Computed properties of Cd2Hg2S3Se (Pmm2)

Cd2Hg2S3Se was modelled from Cd4S3Se (Amm2; itself made from CdS by substitution) by making a 2 + 2 superlattice of Cd and Hg (001) planes.

How was it computed?
We optimised the atoms and lattice with plane-wave PBE in VASP, keeping the symmetry. We then ran r2SCAN (VASP) on the result. For comparison we relaxed it with the machine-learned potential PET-OMat-S.

Computing times, on virtual CPUs of a shared server
Method | k-points | One run
PBE (VASP) | 6×3×2 | 4.3 min on 4 CPUs
r2SCAN (VASP) | 6×3×2 | 11 min on 4 CPUs
PET-OMat-S | n/a | under 1 s on 1 CPU
One run is the wall time to compute the 16-atom cell from scratch, at fixed geometry with those k-points, plus any analysis of its bands, orbitals and charges, which differs between methods.

Spin-orbit coupling is left out of the properties listed below, though the crystal holds Hg. The formation energy's elemental references include the S8 molecule.

What does the calculation predict?
Property | Method and value
Band gap (eV) | PBE gives 0.00, r2SCAN gives 0.30
Formation energy (eV/atom) | PBE gives −0.379, PET-OMat-S gives −0.384
Volume per atom (Å³) | PBE gives 27.47, PET-OMat-S gives 27.49
Bulk modulus (GPa) | PET-OMat-S gives 49
Harmonic-mean electron mass (m_e) | r2SCAN gives 0.048
Harmonic-mean hole mass (m_e) | r2SCAN gives 0.13

It has no band gap in PBE.

What is known of its stability?
At 0 K, PET-OMat-S finds no imaginary vibration in a supercell of 32 atoms.

Where are the atoms?
The crystal is orthorhombic (Pmm2). Its primitive cell in POSCAR format:
Cd2Hg2S3Se
1.0
4.265 0 0
0 8.5448 0
0 0 12.0618
S Se Hg Cd
6 2 4 4
Direct
0 0.7515 0.125
0 0.2514 0.6249
0 0.2485 0.125
0 0.7486 0.6249
0.5 0.5 0.3721
0.5 0 0.8788
0.5 0 0.371
0.5 0.5 0.8773
0 0.5 0.498
0.5 0.7567 0.7487
0.5 0.2433 0.7487
0 0 0.5053
0 0 0.0008
0.5 0.257 0.2455
0.5 0.743 0.2455
0 0.5 0.0085